Relaxed structures: CrTi3TaC5

In CrTi3TaC5, one Cr atom in 4 was replaced by Mn or W. All runs used one cell of 40 atoms, in which the atoms and the lattice relaxed.

CrTi3TaC5 (R3m), spin-polarized, relaxed in PBEsol:
{"group": "R3m", "cell": {"a": 3.046, "c": 36.626}, "sites": [["C", "3a", 0, 0, 0.0983], ["C", "3a", 0, 0, 0.3044], ["C", "3a", 0, 0, 0.4994], ["C", "3a", 0, 0, 0.6976], ["C", "3a", 0, 0, 0.9006], ["Cr", "3a", 0, 0, 0.0011], ["Ta", "3a", 0, 0, 0.6027], ["Ti", "3a", 0, 0, 0.1992], ["Ti", "3a", 0, 0, 0.3979], ["Ti", "3a", 0, 0, 0.7987]]}

Mn substituting for Cr in CrTi3TaC5 (R3m), 1 in 4, spin-polarized, relaxed in PBEsol:
{"group": "R3m", "cell": {"a": 6.092, "c": 36.544}, "sites": [["C", "3a", 0, 0, 0.0984], ["C", "3a", 0, 0, 0.3026], ["C", "3a", 0, 0, 0.4995], ["C", "3a", 0, 0, 0.6959], ["C", "3a", 0, 0, 0.9008], ["C", "9b", 0.0001, 0.5001, 0.4994], ["C", "9b", "1/6", "1/3", 0.0312], ["C", "9b", 0.1668, 0.3336, 0.6388], ["C", "9b", 0.1671, 0.3343, 0.4315], ["C", "9b", 0.1677, 0.3353, 0.2342], ["Cr", "9b", 0.0351, 0.5175, 0.0012], ["Mn", "3a", 0, 0, 0.0006], ["Ta", "3a", 0, 0, 0.6045], ["Ta", "9b", 0.1669, 0.3338, 0.9361], ["Ti", "3a", 0, 0, 0.1992], ["Ti", "3a", 0, 0, 0.3991], ["Ti", "3a", 0, 0, 0.7983], ["Ti", "9b", 0.0008, 0.5004, 0.1992], ["Ti", "9b", 0.001, 0.5005, 0.3969], ["Ti", "9b", 0.0013, 0.5007, 0.7984]]}

W substituting for Cr in CrTi3TaC5 (R3m), 1 in 4, spin-polarized, relaxed in PBEsol:
{"group": "R3m", "cell": {"a": 6.101, "c": 36.946}, "sites": [["C", "3a", 0, 0, 0.0999], ["C", "3a", 0, 0, 0.3025], ["C", "3a", 0, 0, 0.5006], ["C", "3a", 0, 0, 0.6965], ["C", "3a", 0, 0, 0.901], ["C", "9b", 0.001, 0.5005, 0.9011], ["C", "9b", 0.0054, 0.5027, 0.301], ["C", "9b", 0.1667, 0.3334, 0.834], ["C", "9b", 0.167, 0.3341, 0.4334], ["C", "9b", 0.1695, 0.3391, 0.0302], ["Cr", "9b", 0.1681, 0.3361, 0.3323], ["Ta", "3a", 0, 0, 0.3981], ["Ta", "9b", 0.0026, 0.5013, 0.3986], ["Ti", "3a", 0, 0, 0.2008], ["Ti", "3a", 0, 0, 0.6013], ["Ti", "3a", 0, 0, 0.8013], ["Ti", "9b", 0.1667, 0.3333, 0.5342], ["Ti", "9b", 0.1667, 0.3334, 0.1343], ["Ti", "9b", 0.168, 0.336, 0.9341], ["W", "3a", 0, 0, 0.9985]]}
